Relaxed structures: YTiIr2Al

One point defect at a time was put into YTiIr2Al: Y vacancy; Ir vacancy. The perfect cell has 25 atoms. Its lattice was held, and the atoms relaxed.

YTiIr2Al (I-4m2), relaxed in PBEsol (VASP):
{"group": "I-4m2", "cell": {"a": 3.99, "c": 11.35}, "sites": [["Al", "2d", 0, 0.5, 0.75], ["Ir", "4e", 0, 0, 0.3859], ["Ti", "2c", 0, 0.5, 0.25], ["Y", "2a", 0, 0, 0]]}

YTiIr2Al (I-4m2), relaxed in rVV10+SOC (our DFT code):
{"group": "I-4m2", "cell": {"a": 4.04, "c": 11.604}, "sites": [["Al", "2d", 0, 0.5, 0.75], ["Ir", "4e", 0, 0, 0.386], ["Ti", "2c", 0, 0.5, 0.25], ["Y", "2a", 0, 0, 0]]}

A neutral Y vacancy in YTiIr2Al (I-4m2), 25-atom cell, relaxed in r2SCAN (our DFT code):
{"group": "I-4", "cell": {"a": 8.99, "c": 11.394}, "sites": [["Al", "2c", 0, 0.5, 0.25], ["Al", "8g", 0.1018, 0.7954, 0.7458], ["Ir", "4e", 0, 0, 0.3858], ["Ir", "8g", 0.0947, 0.3005, 0.8877], ["Ir", "8g", 0.1078, 0.3007, 0.1172], ["Ti", "2d", 0, 0.5, 0.75], ["Ti", "8g", 0.0968, 0.8038, 0.2473], ["Y", "8g", 0.0947, 0.3015, 0.499]]}

A neutral Y vacancy in YTiIr2Al (I-4m2), 25-atom cell, relaxed in PBEsol (VASP):
{"group": "I-4", "cell": {"a": 8.922, "c": 11.35}, "sites": [["Al", "2c", 0, 0.5, 0.25], ["Al", "8g", 0.1018, 0.7954, 0.7455], ["Ir", "4e", 0, 0, 0.3865], ["Ir", "8g", 0.0943, 0.3, 0.8884], ["Ir", "8g", 0.1076, 0.3003, 0.1165], ["Ti", "2d", 0, 0.5, 0.75], ["Ti", "8g", 0.0969, 0.8038, 0.2474], ["Y", "8g", 0.095, 0.3015, 0.4989]]}

A neutral Y vacancy in YTiIr2Al (I-4m2), 25-atom cell, relaxed in rVV10+SOC (our DFT code):
{"group": "I-4", "cell": {"a": 9.035, "c": 11.604}, "sites": [["Al", "2c", 0, 0.5, 0.25], ["Al", "8g", 0.1011, 0.7962, 0.7468], ["Ir", "4e", 0, 0, 0.3863], ["Ir", "8g", 0.0958, 0.3005, 0.888], ["Ir", "8g", 0.1068, 0.3007, 0.1161], ["Ti", "2d", 0, 0.5, 0.75], ["Ti", "8g", 0.0972, 0.8031, 0.2476], ["Y", "8g", 0.0962, 0.3014, 0.4989]]}

A neutral Ir vacancy in YTiIr2Al (I-4m2), 25-atom cell, relaxed in r2SCAN (our DFT code):
24
Lattice="6.0305 2.0102 5.6971 6.0305 2.0102 -5.6971 -2.0102 6.0305 -5.6971" pbc="T T T"
Ti 6.001 8.035 -8.599
Al 4.022 6.014 -8.547
Ir 4.082 8.006 -6.995
Y 6.01 2.021 -5.683
Y 2.01 6.03 -5.657
Y 6.051 6.02 -5.683
Ir -0.022 4.027 -4.389
Ir 4.056 4.014 -4.381
Ir 8.005 4.026 -4.381
Ir 4.042 8.034 -4.389
Ir 8.041 8.041 -4.412
Al 2.017 3.983 -2.907
Ti 4.05 6.036 -2.902
Ti 4.028 1.999 -2.842
Al 6.03 4.02 -2.782
Ti 8.033 6.041 -2.842
Al 6.029 8.057 -2.85
Ir 2.018 2.031 -1.3
Ir 10.043 6.01 -1.3
Ir 5.969 6.065 -1.298
Y 4.022 4.016 0.007
Y 8.039 4.025 0.007
Al 4.014 2.047 2.79
Ti 6.03 4.02 2.877

A neutral Ir vacancy in YTiIr2Al (I-4m2), 25-atom cell, relaxed in PBEsol (VASP):
24
Lattice="5.9848 1.9949 5.6749 5.9848 1.9949 -5.6749 -1.9949 5.9848 -5.6749" pbc="T T T"
Al 3.991 5.967 -8.537
Ti 5.964 7.971 -8.55
Ir 4.041 7.934 -6.969
Y 5.969 2.013 -5.652
Y 6.001 5.966 -5.652
Y 1.995 5.985 -5.636
Ir -0.005 3.997 -4.381
Ir 4.009 3.985 -4.366
Ir 7.96 3.995 -4.366
Ir 3.995 7.973 -4.381
Ir 7.98 7.98 -4.443
Al 2.002 3.97 -2.853
Ti 4.011 5.994 -2.875
Al 5.984 7.997 -2.862
Ti 3.994 1.977 -2.844
Al 5.985 3.99 -2.776
Ti 7.975 6.003 -2.844
Ir 2.007 1.997 -1.287
Ir 5.933 6.03 -1.294
Ir 9.962 5.982 -1.287
Y 4.002 3.984 0.007
Y 7.968 3.996 0.007
Al 3.983 2.015 2.822
Ti 5.985 3.99 2.865

A neutral Ir vacancy in YTiIr2Al (I-4m2), 25-atom cell, relaxed in rVV10+SOC (our DFT code):
24
Lattice="6.0607 2.0202 5.8022 6.0607 2.0202 -5.8022 -2.0202 6.0607 -5.8022" pbc="T T T"
Al 4.046 6.048 -8.723
Ti 6.06 8.075 -8.738
Ir 4.1 8.041 -7.124
Y 6.043 2.03 -5.781
Y 2.02 6.061 -5.766
Y 6.078 6.051 -5.781
Ir -0.004 4.047 -4.48
Ir 4.064 4.036 -4.467
Ir 8.057 4.045 -4.467
Ir 4.045 8.075 -4.48
Ir 8.081 8.081 -4.537
Ti 4.045 2.002 -2.906
Al 2.028 4.023 -2.916
Ti 4.042 6.066 -2.935
Ti 8.076 6.079 -2.906
Al 6.055 8.094 -2.921
Al 6.061 4.04 -2.841
Ir 2.032 2.027 -1.317
Ir 6.002 6.101 -1.322
Ir 10.089 6.053 -1.317
Y 4.048 4.041 0.008
Y 8.074 4.04 0.008
Al 4.033 2.037 2.886
Ti 6.061 4.04 2.923
